Relaxed structures: HfSSe

The amount of I in a sheet of HfSSe was varied, by putting it in place of one S atom in cells of 36, 21 and 12 atoms. In each cell the atoms and the in-plane lattice relaxed.

I substituting for S in a sheet of HfSSe, 8.33% I, relaxed in PBEsol (GPAW):
36
Lattice="10.9647 -6.3305 0 0 12.661 0 0 0 16.1054" pbc="T T F"
Se 7.263 -2.083 6.482
Se 9.135 1.044 6.511
Se 5.474 1.063 6.511
Se 3.702 4.247 6.482
Se 7.32 4.224 6.511
Se 1.83 7.375 6.511
Se 5.49 7.393 6.511
Se 0 10.497 6.482
Se 3.644 10.554 6.511
Se 9.174 -5.254 6.57
Se 1.791 1.076 6.57
Se 0 4.178 6.57
Hf 9.003 -3.088 8.082
Hf 3.649 0.003 8.143
Hf 7.281 0.029 8.146
Hf 9.127 3.126 8.146
Hf 1.962 3.243 8.082
Hf 5.522 3.176 8.146
Hf 0 6.324 8.143
Hf 7.315 6.334 8.143
Hf 3.684 6.359 8.146
Hf 1.838 9.456 8.146
Hf 5.443 9.506 8.146
Hf 0 12.506 8.082
S 7.284 -4.205 9.538
S 5.467 -1.046 9.549
S 9.111 -1.041 9.538
S 3.68 2.125 9.538
S 9.138 5.246 9.538
S 1.853 5.29 9.538
S 5.497 5.284 9.549
S 0 8.423 9.549
S 1.827 11.576 9.538
S 7.31 2.11 9.574
S 3.655 8.441 9.574
I 0 2.11 10.047

I substituting for S in a sheet of HfSSe, 14.3% I, spin-polarized, relaxed in PBEsol (GPAW):
21
Lattice="-9.1554 3.1715 0 1.8311 -9.5146 0 0 0 16.1054" pbc="T T F"
Se -1.876 -5.265 6.474
Se 0.004 -2.164 6.474
Se -3.621 -2.086 6.474
Se -5.493 1.057 6.502
Se 0.033 -8.434 6.558
Se -5.529 -5.269 6.558
Se -7.321 -2.154 6.558
Hf -3.7 -6.349 8.14
Hf -0.128 -6.263 8.07
Hf -5.36 -3.1 8.07
Hf -0.005 -0.151 8.07
Hf -7.301 -0.03 8.14
Hf -3.648 0.035 8.14
Hf -1.831 -3.172 8.162
S -1.852 -7.382 9.536
S -3.657 -4.224 9.543
S -0.007 -4.227 9.543
S -1.83 -1.064 9.543
S -5.467 -1.048 9.536
S -7.33 2.087 9.536
I -7.324 -4.229 10.033

I substituting for S in a sheet of HfSSe, 25% I, relaxed in PBEsol (GPAW):
12
Lattice="7.3205 0 0 -3.6603 6.3398 0 0 0 16.1054" pbc="T T F"
Se 3.66 4.227 6.408
Se 1.808 1.069 6.526
Se 5.512 1.069 6.526
Se 0 4.201 6.526
Hf 3.66 0 8.116
Hf 1.909 3.215 8.076
Hf 5.412 3.215 8.076
Hf 3.66 6.249 8.076
S 3.66 2.121 9.523
S -1.837 5.279 9.523
S 1.837 5.279 9.523
I 0 2.113 10.05
